Crystal record: SrCuH3 (Cmc21)

The starting structure is a calculated one from the Alexandria database (agm003067700).

We optimised the atoms and lattice with plane-wave r2SCAN in our DFT code, keeping the symmetry. We then ran the hybrid HSE06 (Quantum ESPRESSO) on the result. For comparison we relaxed it with PBEsol (our DFT code) and the machine-learned potential PET-OMAD-S.

Computing times, on virtual CPUs of a shared AMD EPYC server
Method | k-points | One run
r2SCAN (our DFT code) | 6×6×6 | 60 s on 1 CPU
PBEsol (our DFT code) | 6×6×6 | 26 s on 1 CPU
mBEEF (VASP) | 6×6×6 | not given
mBJ (VASP) | 6×6×6 | not given
HSE06 (Quantum ESPRESSO) | 3×3×3 | not given
HISS (our DFT code) | 3×3×3 | 40 s on 1 CPU
PET-OMAD-S | n/a | under 1 s on 1 CPU
One run is the wall time to compute the 10-atom cell from scratch, at fixed geometry with those k-points, plus any analysis of its bands, orbitals and charges, which differs between methods.

The HSE06 k-mesh misses a band edge, which was reached by a step of 0.35 eV along the r2SCAN bands.

Band gap (eV): r2SCAN gives 1.41, HSE06 gives 2.07, PBEsol gives 0.96
Formation energy (eV/atom): r2SCAN gives −0.419, PBEsol gives −0.396, PET-OMAD-S gives −0.409
Volume per atom (Å³): r2SCAN gives 12.34, PBEsol gives 11.89, PET-OMAD-S gives 11.87
Mean static permittivity: r2SCAN gives 11.6
Bulk modulus (GPa): PBEsol gives 47, PET-OMAD-S gives 45
Harmonic-mean electron mass (m_e): r2SCAN gives 0.582, PBEsol gives 0.606

In r2SCAN the gap is direct; the valence edge is mainly H s and Cu d.

At 0 K, r2SCAN finds no imaginary vibration at the zone centre.

data_SrCuH3
_symmetry_space_group_name_H-M 'Cmc21'
_symmetry_Int_Tables_number 36
_cell_length_a 4.942
_cell_length_b 11.012
_cell_length_c 4.536
_cell_angle_alpha 90
_cell_angle_beta 90
_cell_angle_gamma 90
loop_
_atom_site_label
_atom_site_fract_x
_atom_site_fract_y
_atom_site_fract_z
H1 0 0.5685 0.4098
H2 0.2585 0.3452 0.4899
Cu1 0 0.5682 0.0428
Sr1 0 0.1446 0.5006

Sr has 8 H at 2.52 to 2.64 Å; Cu has 4 H at 1.61 to 1.67 Å.